Relaxed structures: MgZnO2

In MgZnO2, every Zn atom was replaced by Co or Cd. Each began in the structure of MgZnO2, and the atoms and the lattice relaxed within its symmetry.

MgCoO2 (R-3m), spin-polarized, relaxed in r2SCAN (VASP):
{"group": "R-3m", "cell": {"a": 2.984, "c": 14.555}, "sites": [["Co", "3b", 0, 0, 0.5], ["Mg", "3a", 0, 0, 0], ["O", "6c", 0, 0, 0.2525]]}

MgCdO2 (R-3m), held on the lattice of MgZnO2, relaxed in r2SCAN (VASP):
{"group": "R-3m", "cell": {"a": 3.001, "c": 14.627}, "sites": [["Cd", "3b", 0, 0, 0.5], ["Mg", "3a", 0, 0, 0], ["O", "6c", 0, 0, 0.2627]]}

MgCdO2 (R-3m), held on the lattice of MgZnO2, relaxed in PBEsol (VASP):
{"group": "R-3m", "cell": {"a": 3.007, "c": 14.619}, "sites": [["Cd", "3b", 0, 0, 0.5], ["Mg", "3a", 0, 0, 0], ["O", "6c", 0, 0, 0.2625]]}
